Crystal record: MoCoGa (I4mm)

The starting structure is a calculated one from the Alexandria database (agm001836396).

How was it computed?
r2SCAN: meta-GGA DFT (our DFT code), gave the structure
HSE06: hybrid DFT (our DFT code), at the r2SCAN geometry
PBEsol: plane-wave DFT (our DFT code), relaxed for itself
PET-OMat-S: machine-learned potential, relaxed for itself

Computing times, on virtual CPUs of a shared AMD EPYC server
Method | k-points | One run
r2SCAN (our DFT code) | 13×13×13 | 86 s on 1 CPU
r2SCAN (GPAW) | 13×13×13 | not given
PBEsol (our DFT code) | 13×13×13 | 45 s on 1 CPU
r2SCAN+rVV10 (our DFT code) | 13×13×13 | 54 s on 1 CPU
HSE06 (our DFT code) | 12×12×12 | 47 s on 8 CPUs
PET-OMat-S | n/a | under 1 s on 1 CPU
PBEsol+DMFT (w2dynamics) | 12×12×12 | not given
One run is the wall time to compute the 3-atom cell from scratch, at fixed geometry with those k-points, plus any analysis of its bands, orbitals and charges, which differs between methods. DMFT's k-points and times are for primitive cells, which can have fewer atoms, and one run covers its bands and all the iterations of its loop.

r2SCAN tends to overstate a metal's moments. HSE06 tends to make a metal's bands too wide and its moments too large, so a GGA is often nearer to measurement. The density of states is a broadened average over interpolated bands, and can be 20% or more from the value at the Fermi level itself. The spins were started parallel, and another order may lie lower.

Where are the atoms?
The crystal is tetragonal (I4mm). Its primitive cell in fractional coordinates:
a, b, c = 2.799, 2.799, 5.389 Å; α, β, γ = 74.95°, 105.05°, 90°
Co 0.336 0.664 0.6721
Ga 0.6906 0.3094 0.3812
Mo 0 0 0.0001

What does the calculation predict?
Formation energy (eV/atom): r2SCAN gives −0.070, PBEsol gives −0.167, PET-OMat-S gives −0.120
Spin moment per atom (μB): r2SCAN gives 0.24, HSE06 gives 0.50, PBEsol gives 0.08
Volume per atom (Å³): r2SCAN gives 13.09, PBEsol gives 12.84, PET-OMat-S gives 13.36
Bulk modulus (GPa): PBEsol gives 221, PET-OMat-S gives 185
Density of states at E_F (states/eV per atom): r2SCAN gives 0.56, HSE06 gives 0.50, PBEsol gives 0.65
Shear modulus (GPa): PBEsol gives 95, PET-OMat-S gives 84
Debye temperature from elasticity (K): PBEsol gives 445, PET-OMat-S gives 421

It has no band gap in r2SCAN, and the states at the Fermi level are mainly Mo d and Co d. It has none in HSE06 either. Dynamical mean-field theory (PBEsol+DMFT in w2dynamics; U = 7.3 eV and J = 0.88 eV on Co d; U = 3.2 eV and J = 0.53 eV on Mo d) describes the paramagnet at 600 K. Such results depend on U and J. The paramagnet is a Fermi liquid. It has a mass enhancement of 1.5 and no large unscreened d moment.

What is known of its stability?
At 0 K, PBEsol finds no imaginary vibration at the zone centre.